Crystal record: Sn4ZrGe3 (P3m1)

This crystal was derived from Sn4SiGe3 (P3m1; itself made from Ge by substitution) by replacing Si by Zr.

Structure relaxed by PBE in the program GPAW. Also run on that structure: the hybrid HSE03 (VASP) and rSCAN (GPAW). Relaxed separately: the machine-learned potential SevenNet-l3i5.

Computing times, on virtual CPUs of a shared server
Method | k-points | One run
PBE (GPAW) | 10×10×3 | 2.9 min on 4 CPUs
rSCAN (GPAW) | 10×10×3 | 20 min on 8 CPUs
HSE03 (VASP) | 6×6×2 | not given
SevenNet-l3i5 | n/a | under 1 s on 1 CPU
One run is the wall time to compute the 8-atom cell from scratch, at fixed geometry with those k-points, plus any analysis of its bands, orbitals and charges, which differs between methods.

A machine-learned potential finds that this structure, once disturbed, distorts and gains at least 206 meV per atom. The HSE03 k-mesh misses a band edge, which was reached by a step of 0.08 eV along the PBE bands.

data_Sn4ZrGe3
_symmetry_space_group_name_H-M 'P3m1'
_symmetry_Int_Tables_number 156
_cell_length_a 4.396
_cell_length_b 4.396
_cell_length_c 14.968
_cell_angle_alpha 90
_cell_angle_beta 90
_cell_angle_gamma 120
loop_
_atom_site_label
_atom_site_fract_x
_atom_site_fract_y
_atom_site_fract_z
Zr1 0 0 0.6655
Ge1 0.3333 0.6667 0.4003
Ge2 0 0 0.8461
Ge3 0.6667 0.3333 0.16
Sn1 0.3333 0.6667 0.5787
Sn2 0.3333 0.6667 0.9078
Sn3 0.3333 0.6667 0.1004
Sn4 0.6667 0.3333 0.3413

Property | Method and value
Band gap (eV) | PBE gives 0.11, HSE03 gives 0.35, rSCAN gives 0.27
Formation energy (eV/atom) | PBE gives 0.201, SevenNet-l3i5 gives 0.148
Volume per atom (Å³) | PBE gives 31.31, SevenNet-l3i5 gives 30.00
Bulk modulus (GPa) | SevenNet-l3i5 gives 55

The PBE gap is so narrow that the bands may be crossed or inverted.

At 0 K, SevenNet-l3i5 finds it unstable, with imaginary vibration in a supercell of 32 atoms (down to 46i cm⁻¹). In PBE it is unstable against its elements.